SnZnSeTe (Cc)

This crystal was built from CdZnSeTe (Cc) by replacing Cd by Sn.

The geometry is from PBEsol (VASP, 450 eV cutoff) under symmetry constraints. Single-point runs followed with the hybrid HSE06 (VASP). Values from the machine-learned potential PET-OMAD-S and r2SCAN (VASP) follow a separate relaxation.

Computing times, on virtual CPUs of a shared Intel Xeon server
Method | k-points | One run
PBEsol (VASP) | 5×5×5 | 3.7 min on 1 CPU
r2SCAN (VASP) | 5×5×5 | 3.4 min on 6 CPUs
r2SCAN0 (VASP) | 3×3×3 | 2.3 min on 16 CPUs
HSE06 (VASP) | 3×3×3 | 3.4 min on 16 CPUs
PET-OMAD-S | n/a | under 1 s on 1 CPU
One run is the wall time to compute the 8-atom cell from scratch, at fixed geometry with those k-points, plus any analysis of its bands, orbitals and charges, which differs between methods.

The cell's proportions changed by 59% as it relaxed. Spin-orbit coupling is left out of the properties listed below, though the crystal holds Te. A review of the runs doubts the volume per atom, band gap and harmonic-mean hole mass from r2SCAN (VASP), as this method may have relaxed the cell to another structure than the given one.

Property | Method and value
Band gap (eV) | PBEsol gives 0.10, HSE06 gives 0.61, r2SCAN gives 1.07
Formation energy (eV/atom) | PBEsol gives −0.328, PET-OMAD-S gives −0.346, r2SCAN gives −0.412
Volume per atom (Å³) | PBEsol gives 27.17, PET-OMAD-S gives 26.95, r2SCAN gives 29.42
Bulk modulus (GPa) | PET-OMAD-S gives 33
Harmonic-mean hole mass (m_e) | r2SCAN gives 0.45

r2SCAN0 typically makes a semiconductor's gap 0.7 eV too wide. The hybrid r2SCAN0 in the program VASP disagrees on the band gap, giving 1.35 eV.

At 0 K, PET-OMAD-S finds no imaginary vibration in a supercell of 64 atoms.

The crystal is monoclinic (Cc). Its primitive cell in POSCAR format:
SnZnSeTe
1.0
4.217 -5.4155 -0.029
4.217 5.4155 -0.029
-4.1906 0 4.7876
Zn Se Sn Te
2 2 2 2
Direct
0.6276 0.4084 0.4936
0.4084 0.6276 0.9936
0.7117 0.5138 0.205
0.5138 0.7117 0.705
0.925 0.1805 0.1112
0.1805 0.925 0.6112
0.9589 0.263 0.6902
0.263 0.9589 0.1902

Zn has 2 Se at 2.44 to 2.47 and 2 Te at 2.63 to 2.75 Å; Sn has 2 Se at 2.80 to 3.00 and 2 Te at 3.04 to 3.06 Å.